Relaxed structures: Zr

Films of Zr were cut with (0001), (10-10), (11-20) or (10-11) faces. Each has the bulk's composition, and bare surfaces. The in-plane lattice was held at the bulk's, and all atoms relaxed.

The (0001) surface of Zr (P63/mmc), 10.2 Å film, relaxed in PBEsol (VASP):
4
Lattice="3.1828 0 0 -1.5914 2.7564 0 0 0 20.6848" pbc="T T F"
Zr 0 1.838 6.61
Zr 1.591 0.919 9.013
Zr 0 1.838 11.671
Zr 1.591 0.919 14.075

The (0001) surface of Zr (P63/mmc), 10.2 Å film, relaxed in LDA (CP2K):
4
Lattice="3.146 0 0 -1.573 2.7245 0 0 0 20.6848" pbc="T T F"
Zr 0 1.816 6.628
Zr 1.573 0.908 9.026
Zr 0 1.816 11.658
Zr 1.573 0.908 14.057

The (10-10) surface of Zr (P63/mmc), 11.0 Å film, relaxed in PBEsol (VASP):
8
Lattice="3.1828 0 0 0 5.1265 0 0 0 22.1907" pbc="T T F"
Zr 1.591 3.845 6.621
Zr 0 1.282 7.462
Zr 0 3.845 9.257
Zr 1.591 1.282 10.187
Zr 1.591 3.845 12.004
Zr 0 1.282 12.934
Zr 0 3.845 14.729
Zr 1.591 1.282 15.569

The (10-10) surface of Zr (P63/mmc), 11.0 Å film, relaxed in LDA (CP2K):
8
Lattice="3.146 0 0 0 5.0953 0 0 0 22.1907" pbc="T T F"
Zr 1.573 3.821 6.679
Zr 0 1.274 7.513
Zr 0 3.821 9.278
Zr 1.573 1.274 10.203
Zr 1.573 3.821 11.987
Zr 0 1.274 12.913
Zr 0 3.821 14.678
Zr 1.573 1.274 15.512

The (11-20) surface of Zr (P63/mmc), 11.1 Å film, relaxed in PBEsol (VASP):
14
Lattice="5.1265 0 0 0 5.5128 0 0 0 22.5513" pbc="T T F"
Zr 3.845 1.038 6.647
Zr 1.282 4.475 6.647
Zr 1.282 1.86 8.109
Zr 3.845 3.653 8.109
Zr 3.845 0.94 9.7
Zr 1.282 4.572 9.7
Zr 1.282 1.833 11.276
Zr 3.845 3.68 11.276
Zr 3.845 0.94 12.852
Zr 1.282 4.572 12.852
Zr 1.282 1.86 14.442
Zr 3.845 3.653 14.442
Zr 3.845 1.038 15.904
Zr 1.282 4.475 15.904

The (11-20) surface of Zr (P63/mmc), 11.1 Å film, relaxed in LDA (CP2K):
14
Lattice="5.0953 0 0 0 5.4491 0 0 0 22.5513" pbc="T T F"
Zr 3.821 1.024 6.7
Zr 1.274 4.426 6.7
Zr 1.274 1.829 8.139
Zr 3.821 3.62 8.139
Zr 3.821 0.936 9.718
Zr 1.274 4.513 9.718
Zr 1.274 1.807 11.276
Zr 3.821 3.642 11.276
Zr 3.821 0.936 12.834
Zr 1.274 4.513 12.834
Zr 1.274 1.829 14.412
Zr 3.821 3.62 14.412
Zr 3.821 1.024 15.852
Zr 1.274 4.426 15.852

The (10-11) surface of Zr (P63/mmc), 12.1 Å film, relaxed in PBEsol (VASP):
10
Lattice="3.1828 0 0 -1.5914 5.8206 0 0 0 23.1164" pbc="T T F"
Zr 0 2.068 6.624
Zr 0 5.218 6.991
Zr 1.591 3.275 8.897
Zr 0 0.573 9.308
Zr 0 4.61 11.387
Zr 1.591 1.926 11.729
Zr 0 0.143 13.808
Zr 0 3.262 14.22
Zr 1.591 1.318 16.125
Zr 1.591 4.468 16.492

The (10-11) surface of Zr (P63/mmc), 12.1 Å film, relaxed in LDA (CP2K):
10
Lattice="3.146 0 0 -1.573 5.7779 0 0 0 23.1164" pbc="T T F"
Zr 0 2.091 6.676
Zr 0 5.212 7.034
Zr 1.573 3.272 8.922
Zr 0 0.578 9.33
Zr 0 4.577 11.399
Zr 1.573 1.912 11.718
Zr 0 0.132 13.786
Zr 0 3.216 14.194
Zr 1.573 1.277 16.083
Zr 1.573 4.397 16.441
